Computed properties of RbCu4P3 (R-3m)

RbCu4P3 was built from KZn4P3 (R-3m) by replacing Zn by Cu, then replacing K by Rb.

The DFT code relaxed the cell in r2SCAN, with the DFT code's soft PAW datasets, plane waves to 500 eV, Gaussian smearing of 0.1 eV. A copy was also relaxed with the hybrid HSE06 and PBEsol.

Computing times, on virtual CPUs of a shared AMD EPYC server
Method | k-points | One run
r2SCAN | 10×10×10 | 91 s on 1 CPU
PBEsol | 10×10×10 | 63 s on 1 CPU
r2SCAN+D3(BJ)-ATM | 10×10×10 | 51 s on 1 CPU
HSE03 | 8×8×8 | 50 s on 12 CPUs
HSE06 | 8×8×8 | 53 s on 12 CPUs
PBEsol+DMFT (w2dynamics) | 10×10×10 | not given
One run is the wall time to compute the 8-atom cell from scratch, at fixed geometry with those k-points, plus any analysis of its bands, orbitals and charges, which differs between methods. DMFT's k-points and times are for primitive cells, which can have fewer atoms, and one run covers its bands and all the iterations of its loop.

The formation energy's elemental references include orthorhombic P. HSE06 tends to make a metal's bands too wide and its moments too large, so a GGA is often nearer to measurement. The density of states is a broadened average over interpolated bands, and can be 20% or more from the value at the Fermi level itself.

Property | Method and value
Formation energy (eV/atom) | r2SCAN gives −0.159, HSE06 gives −0.047, PBEsol gives −0.123
Volume per atom (Å³) | r2SCAN gives 17.87, HSE06 gives 18.21, PBEsol gives 17.40
Bulk modulus (GPa) | PBEsol gives 70
Density of states at E_F (states/eV per atom) | r2SCAN gives 0.45, HSE06 gives 0.36, PBEsol gives 0.45
Shear modulus (GPa) | PBEsol gives 29

It has no band gap in r2SCAN, and the states at the Fermi level are mainly P p and Cu d. It has none in HSE03 or HSE06 either. Dynamical mean-field theory (PBEsol+DMFT in w2dynamics; U = 9.4 eV and J = 0.98 eV on Cu d; a static U of 2 eV on P p) describes the paramagnet at 600 K. Such results depend on U and J, and some true Mott insulators stay metals. The paramagnet is a Fermi liquid. It has a mass enhancement of 1.0 and no large unscreened d moment.

At 0 K, r2SCAN finds no imaginary vibration at the zone centre.

The crystal is trigonal (R-3m). Its primitive cell in JSON:
{"lattice_angstrom": [[-3.8415, 0.0, 0.0], [1.9207, -3.3268, 0.0], [1.9207, 1.1089, 11.1892]], "species": ["P", "P", "P", "Rb", "Cu", "Cu", "Cu", "Cu"], "fractional": [[0.0, 0.5, 0.5], [0.5149, 0.2574, 0.7723], [0.4851, 0.7426, 0.2277], [0.0, 0.0, 0.0], [0.3812, 0.1906, 0.5718], [0.6188, 0.8094, 0.4282], [0.854, 0.427, 0.281], [0.146, 0.573, 0.719]]}